Relaxed structures: Nb4AsP3

One point defect at a time was put into Nb4AsP3: P vacancy (site 2 of 3); As vacancy. The perfect cell has 32 atoms. Its lattice was held, and the atoms relaxed.

Nb4AsP3 (Pc), relaxed in r2SCAN+D3(BJ)-ATM:
{"group": "Pc", "cell": {"a": 9.152, "b": 4.752, "c": 6.215, "beta": 106.4}, "sites": [["As", "2a", 0.4579, 0.3787, 0.1252], ["Nb", "2a", 0.0003, 0.1258, 0.9998], ["Nb", "2a", 0.2431, 0.3702, 0.7463], ["Nb", "2a", 0.5026, 0.1196, 0.5024], ["Nb", "2a", 0.7543, 0.3746, 0.2514], ["P", "2a", 0.2085, 0.1264, 0.3734], ["P", "2a", 0.7102, 0.1253, 0.8742], ["P", "2a", 0.9577, 0.3737, 0.6231]]}

A neutral P vacancy (site 2 of 3) in Nb4AsP3 (Pc), 32-atom cell, relaxed in r2SCAN:
31
Lattice="-1.7701 4.7665 5.9828 -1.7701 -4.7665 5.9828 9.1828 0 0.0053" pbc="T T T"
P 1.25 0.607 2.23
P 5.844 -0.581 2.279
Nb -0.88 -0.605 2.976
Nb 3.7 0.558 2.986
P 7.665 1.763 3.742
As 3.112 -1.797 3.753
As 3.138 2.926 3.765
Nb 0.922 -3.002 4.47
Nb 5.597 -1.822 4.493
Nb 0.91 1.768 4.469
Nb 5.612 3.024 4.492
P 0.364 -0.592 5.238
Nb 7.411 -4.167 5.985
Nb 2.818 -0.577 5.991
Nb -1.747 0.603 5.993
Nb 2.838 4.192 6.006
As 2.213 -2.96 6.743
P 6.785 -1.745 6.697
As 2.257 1.788 6.73
P 6.784 2.958 6.715
Nb 4.719 -2.976 7.485
Nb 0.023 -1.767 7.462
Nb 4.714 1.809 7.529
Nb 0.025 2.998 7.457
P 4.096 -0.569 8.178
P -0.511 0.596 8.217
Nb -2.653 -0.6 8.97
Nb 1.954 0.563 8.995
P 5.918 1.784 9.722
P -1.405 -0.604 11.207
P 3.203 0.596 11.213

A neutral P vacancy (site 2 of 3) in Nb4AsP3 (Pc), 32-atom cell, relaxed in PBEsol:
31
Lattice="-1.7286 4.7394 5.9104 -1.7286 -4.7394 5.9104 9.0991 0 0.0441" pbc="T T T"
P 1.257 0.603 2.21
P 5.806 -0.583 2.27
Nb -0.858 -0.601 2.943
Nb 3.686 0.556 2.984
As 3.099 -1.79 3.72
P 7.615 1.753 3.73
As 3.119 2.915 3.73
Nb 0.928 -2.984 4.428
Nb 0.917 1.758 4.427
Nb 5.56 -1.801 4.473
Nb 5.573 2.995 4.473
P 0.385 -0.588 5.181
Nb 2.825 -0.569 5.939
Nb -1.722 0.598 5.919
Nb 7.368 -4.145 5.955
Nb 2.835 4.172 5.956
As 2.225 -2.939 6.679
P 6.757 -1.743 6.655
As 2.266 1.782 6.661
P 6.757 2.947 6.67
Nb 4.705 -2.963 7.426
Nb 0.052 -1.756 7.384
Nb 0.057 2.981 7.378
Nb 4.702 1.791 7.461
P 4.094 -0.572 8.112
P -0.473 0.596 8.12
Nb -2.594 -0.597 8.867
Nb 1.97 0.561 8.907
P 5.904 1.773 9.639
P -1.34 -0.599 11.076
P 3.225 0.593 11.1

A neutral P vacancy (site 2 of 3) in Nb4AsP3 (Pc), 32-atom cell, relaxed in r2SCAN+D3(BJ)-ATM:
31
Lattice="-1.7611 4.7523 5.9603 -1.7611 -4.7523 5.9603 9.152 0 0.01" pbc="T T T"
P 1.249 0.604 2.222
P 5.827 -0.58 2.272
Nb -0.875 -0.604 2.965
Nb 3.692 0.557 2.982
As 3.103 -1.793 3.739
P 7.641 1.757 3.732
As 3.128 2.918 3.753
Nb 0.92 -2.992 4.455
Nb 5.579 -1.812 4.481
Nb 0.909 1.763 4.453
Nb 5.593 3.011 4.481
P 0.366 -0.59 5.219
Nb 7.389 -4.155 5.967
Nb 2.816 -0.574 5.969
Nb -1.744 0.601 5.97
Nb 2.831 4.181 5.986
As 2.21 -2.95 6.72
P 6.766 -1.742 6.677
As 2.253 1.783 6.705
P 6.766 2.951 6.693
Nb 0.027 -1.762 7.436
Nb 0.029 2.988 7.43
Nb 4.706 -2.968 7.46
Nb 4.702 1.802 7.5
P 4.087 -0.569 8.152
P -0.506 0.594 8.187
Nb -2.641 -0.599 8.938
Nb 1.951 0.561 8.962
P 5.902 1.779 9.689
P -1.394 -0.601 11.166
P 3.198 0.595 11.172

A neutral As vacancy in Nb4AsP3 (Pc), 32-atom cell, relaxed in r2SCAN:
31
Lattice="-1.7701 4.7665 5.9828 -1.7701 -4.7665 5.9828 9.1828 0 0.0053" pbc="T T T"
P 5.836 -0.592 2.238
P 1.275 0.632 2.254
Nb -0.872 -0.593 2.994
Nb 3.72 0.592 3.033
As 3.107 -1.811 3.725
P 7.687 1.796 3.743
Nb 0.912 -3.004 4.471
Nb 5.596 -1.784 4.496
Nb 0.908 1.773 4.457
Nb 5.6 2.983 4.507
P 0.373 -0.598 5.239
P 4.953 0.631 5.22
P 0.423 4.141 5.214
Nb -1.763 -4.168 5.986
Nb 2.847 -0.573 5.992
Nb -1.767 0.6 5.98
Nb 2.85 4.194 5.975
P 6.809 -1.775 6.722
As 2.22 1.816 6.703
P 6.806 2.984 6.723
As 2.199 -2.961 6.765
Nb 4.714 -2.992 7.475
Nb 0.015 -1.757 7.466
Nb 4.709 1.781 7.495
Nb 0.023 3.004 7.455
P 4.058 -0.622 8.229
P -0.497 0.581 8.239
Nb -2.657 -0.596 8.977
Nb 1.939 0.531 9.001
P 5.922 1.785 9.717
P 3.193 0.573 11.202

A neutral As vacancy in Nb4AsP3 (Pc), 32-atom cell, relaxed in PBEsol:
31
Lattice="-1.7286 4.7394 5.9104 -1.7286 -4.7394 5.9104 9.0991 0 0.0441" pbc="T T T"
P 5.793 -0.589 2.236
P 1.274 0.626 2.228
Nb -0.855 -0.588 2.96
Nb 3.695 0.598 3.022
As 3.098 -1.804 3.691
P 7.637 1.788 3.734
Nb 0.921 -2.981 4.428
Nb 0.93 1.77 4.41
Nb 5.562 -1.775 4.474
Nb 5.55 2.963 4.479
P 0.397 -0.591 5.183
P 4.938 0.618 5.19
P 0.441 4.123 5.153
Nb -1.722 -4.145 5.913
Nb 2.845 -0.574 5.94
Nb -1.724 0.599 5.91
Nb 2.848 4.163 5.921
As 2.227 1.8 6.645
As 2.212 -2.948 6.691
P 6.782 -1.766 6.678
P 6.768 2.97 6.674
Nb 4.704 -2.975 7.416
Nb 0.054 -1.745 7.399
Nb 4.692 1.769 7.44
Nb 0.05 2.989 7.374
P -0.462 0.587 8.141
P 4.062 -0.62 8.154
Nb 6.501 -0.591 8.914
Nb 1.952 0.514 8.916
P 5.912 1.776 9.633
P 3.214 0.573 11.094

A neutral As vacancy in Nb4AsP3 (Pc), 32-atom cell, relaxed in r2SCAN+D3(BJ)-ATM:
31
Lattice="-1.7611 4.7523 5.9603 -1.7611 -4.7523 5.9603 9.152 0 0.01" pbc="T T T"
P 5.817 -0.59 2.232
P 1.272 0.629 2.245
Nb -0.868 -0.591 2.984
Nb 3.708 0.594 3.026
As 3.099 -1.806 3.71
P 7.663 1.792 3.734
Nb 0.911 1.77 4.441
Nb 0.912 -2.993 4.455
Nb 5.579 -1.779 4.483
Nb 5.579 2.974 4.493
P 0.375 -0.595 5.221
P 4.94 0.628 5.206
P 0.425 4.13 5.194
Nb -1.754 -4.156 5.963
Nb 2.84 -0.572 5.971
Nb -1.758 0.598 5.958
Nb 2.844 4.179 5.951
As 2.197 -2.954 6.74
P 6.792 -1.77 6.702
As 2.216 1.81 6.681
P 6.786 2.976 6.702
Nb 0.022 -1.751 7.444
Nb 0.026 2.995 7.427
Nb 4.702 -2.984 7.451
Nb 4.696 1.775 7.471
P 4.048 -0.621 8.201
P -0.493 0.581 8.208
Nb 6.508 -0.594 8.954
Nb 1.934 0.525 8.97
P 5.907 1.78 9.684
P 3.19 0.573 11.162
